Orthorhombic Nb6Mg3Ag from first principles

Nb6Mg3Ag was built from Nb3Ag2 (I4/mmm) by replacing 75% of the Ag by Hg in an ordered pattern, then replacing Hg by Mg.

Structure relaxed by r2SCAN in our DFT code. Relaxed separately: the hybrid HSE06 (our DFT code), PBEsol (our DFT code) and the hybrid HSEsol+SOC (our DFT code).

Computing times, on virtual CPUs of a shared AMD EPYC server
Method | k-points | One run
r2SCAN (our DFT code) | 6×6×6 | 92 s on 1 CPU
PBEsol (our DFT code) | 6×6×6 | 75 s on 1 CPU
r2SCAN-L (VASP) | 6×6×6 | not given
r2SCAN+SOC (our DFT code) | 6×6×6 | 2.4 min on 2 CPUs
HSE06 (our DFT code) | 6×6×6 | 81 s on 8 CPUs
HSEsol+SOC (our DFT code) | 6×6×6 | 6.3 min on 16 CPUs
One run is the wall time to compute the 10-atom cell from scratch, at fixed geometry with those k-points, plus any analysis of its bands, orbitals and charges, which differs between methods.

HSE06 tends to make a metal's bands too wide and its moments too large, so a GGA is often nearer to measurement. HSEsol+SOC tends to make a metal's bands too wide and its moments too large, so a GGA is often nearer to measurement. HSEsol is HSE06's screened hybrid on PBEsol in place of PBE. The density of states is a broadened average over interpolated bands, and can be 20% or more from the value at the Fermi level itself.

The crystal is orthorhombic (Amm2). Its primitive cell in POSCAR format:
Nb6Mg3Ag
1.0
-3.3735 3.3735 0
-3.3731 -3.3731 0
-1.6866 -1.6866 8.3144
Nb Mg Ag
6 3 1
Direct
0 0.0013 0.9973
0.5 0.4999 0.0002
0 0.5869 0.8262
0.5 0.0869 0.8262
0.5 0.9146 0.1709
0 0.4149 0.1701
0 0.8001 0.3998
0.5 0.3003 0.3994
0 0.196 0.608
0.5 0.699 0.6019

Property | r2SCAN | HSE06 | PBEsol | HSEsol+SOC
Formation energy (eV/atom) | 0.132 | 0.127 | 0.133 | n/a
Volume per atom (Å³) | 18.92 | 18.94 | 18.45 | 18.48
Bulk modulus (GPa) | 94 | n/a | 97 | n/a
Density of states at E_F (states/eV per atom) | 0.71 | 0.58 | 0.74 | 0.58
Shear modulus (GPa) | 42 | n/a | 45 | n/a
Debye temperature from elasticity (K) | 319 | n/a | 328 | n/a
Highest phonon at Γ (cm⁻¹) | n/a | n/a | 279 | n/a

It has no band gap in r2SCAN, and the states at the Fermi level are mainly Nb d. It has none in HSE06 or HSEsol+SOC either.

At 0 K, PBEsol finds no imaginary vibration at the zone centre. In r2SCAN it is unstable against its elements.